Relaxed structures: InSe

Biaxial strain was applied to a sheet of InSe in its plane. Positive strain is tensile. Only the atoms relaxed in the strained cells.

A sheet of InSe, relaxed in TPSS (VASP):
4
Lattice="4.0619 0 0 -2.0309 3.5177 0 0 0 18.3632" pbc="T T F"
Se 0 2.345 6.495
In 0 0 7.778
In 0 0 10.586
Se 0 2.345 11.869

A sheet of InSe, -1.5% biaxial strain in its plane, relaxed in PBE (ABINIT):
4
Lattice="4.0291 0 0 -2.0146 3.4893 0 0 0 18.3632" pbc="T T F"
Se 0 2.326 6.462
In 0 0 7.77
In 0 0 10.595
Se 0 2.326 11.902

A sheet of InSe, -1.5% biaxial strain in its plane, relaxed in TPSS (VASP):
4
Lattice="4.0001 0 0 -2.0001 3.4642 0 0 0 18.3632" pbc="T T F"
Se 0 2.309 6.462
In 0 0 7.78
In 0 0 10.584
Se 0 2.309 11.902

A sheet of InSe, -0.75% biaxial strain in its plane, relaxed in PBE (ABINIT):
4
Lattice="4.0598 0 0 -2.0299 3.5159 0 0 0 18.3632" pbc="T T F"
Se 0 2.344 6.478
In 0 0 7.769
In 0 0 10.596
Se 0 2.344 11.886

A sheet of InSe, -0.75% biaxial strain in its plane, relaxed in TPSS (VASP):
4
Lattice="4.0306 0 0 -2.0153 3.4906 0 0 0 18.3632" pbc="T T F"
Se 0 2.327 6.478
In 0 0 7.779
In 0 0 10.586
Se 0 2.327 11.886

A sheet of InSe, +0.75% biaxial strain in its plane, relaxed in PBE (ABINIT):
4
Lattice="4.1212 0 0 -2.0606 3.569 0 0 0 18.3632" pbc="T T F"
Se 0 2.379 6.51
In 0 0 7.767
In 0 0 10.597
Se 0 2.379 11.854

A sheet of InSe, +0.75% biaxial strain in its plane, relaxed in TPSS (VASP):
4
Lattice="4.0915 0 0 -2.0458 3.5434 0 0 0 18.3632" pbc="T T F"
Se 0 2.362 6.51
In 0 0 7.777
In 0 0 10.587
Se 0 2.362 11.854

A sheet of InSe, +1.5% biaxial strain in its plane, relaxed in PBE (ABINIT):
4
Lattice="4.1518 0 0 -2.0759 3.5956 0 0 0 18.3632" pbc="T T F"
Se 0 2.397 6.526
In 0 0 7.766
In 0 0 10.598
Se 0 2.397 11.838

A sheet of InSe, +1.5% biaxial strain in its plane, relaxed in TPSS (VASP):
4
Lattice="4.122 0 0 -2.061 3.5697 0 0 0 18.3632" pbc="T T F"
Se 0 2.38 6.527
In 0 0 7.776
In 0 0 10.588
Se 0 2.38 11.837
